Crystal record: La2MnHfO6 (P4/mmm)

The starting structure is that of LaTiO3 (Pm-3m), with Ti replaced by equal parts of Mn and Hf in one ordered arrangement.

How was it computed?
Structure relaxed by PBEsol in the program Quantum ESPRESSO. Also run on that structure: PBE+U (VASP; U = 4 eV on Mn d).

Computing times, on virtual CPUs of a shared server
Method | k-points | One run
PBEsol (Quantum ESPRESSO) | 8×8×4 | 4.2 min on 8 CPUs
PBE+U (VASP) | 8×8×4 | not given
LAK (VASP) | 8×8×4 | not given
One run is the wall time to compute the 10-atom cell from scratch, at fixed geometry with those k-points, plus any analysis of its bands, orbitals and charges, which differs between methods.

A machine-learned potential finds that this structure, once disturbed, distorts and gains at least 197 meV per atom. The density of states is a broadened average over interpolated bands, and can be 20% or more from the value at the Fermi level itself. PBEsol often misses the gap of magnetic compounds like this one. The formation energy's elemental references include antiferromagnetic fcc Mn. The spins were started parallel, and another order may lie lower. The k-mesh alone can make changes of about 3% in the density of states, so its trend here is hardly resolved.

Where are the atoms?
The crystal is tetragonal (P4/mmm). Its primitive cell in JSON:
{"lattice_angstrom": [[3.9985, 0.0, 0.0], [0.0, 3.9985, 0.0], [0.0, 0.0, 7.8958]], "species": ["O", "O", "O", "O", "O", "O", "Mn", "La", "La", "Hf"], "fractional": [[0.5, 0.5, 0.7584], [0.0, 0.5, 0.0], [0.5, 0.0, 0.0], [0.5, 0.5, 0.2416], [0.0, 0.5, 0.5], [0.5, 0.0, 0.5], [0.5, 0.5, 0.0], [0.0, 0.0, 0.7822], [0.0, 0.0, 0.2178], [0.5, 0.5, 0.5]]}

What is known of its stability?
At 0 K, the machine-learned potential MACE-MPA-0 finds it unstable, with imaginary vibration at the zone centre (down to 118i cm⁻¹).

What does the calculation predict?
Property | PBEsol | PBE+U
Formation energy (eV/atom) | −2.988 | n/a
Spin moment per atom (μB) | 0.26 | 0.46
Volume per atom (Å³) | 12.62 | n/a
Density of states at E_F (states/eV per atom) | 0.38 | 0.30

It has no band gap in PBEsol. The machine-learned potential MACE-MPA-0 disagrees on the volume per atom, giving 13.55 Å³.